Relaxed structures: Cu2ZnO4

In Cu2ZnO4, every Cu atom was replaced by Ag or Au. Each began in the structure of Cu2ZnO4, and the atoms and the lattice relaxed within its symmetry.

Cu2ZnO4 (I41/amd), relaxed in PBEsol (doubtful):
{"group": "I4_1/amd", "origin": 2, "cell": {"a": 5.4, "c": 10.481}, "sites": [["Cu", "8d", 0, 0, 0.5], ["O", "16h", 0, 0.0214, 0.249], ["Zn", "4a", 0, 0.25, 0.875]]}

Ag2ZnO4 (I41/amd), held on the lattice of Cu2ZnO4, relaxed in PBEsol (doubtful):
{"group": "I4_1/amd", "origin": 2, "cell": {"a": 5.4, "c": 10.481}, "sites": [["Ag", "8d", 0, 0, 0.5], ["O", "16h", 0, 0.0137, 0.7406], ["Zn", "4a", 0, 0.25, 0.875]]}
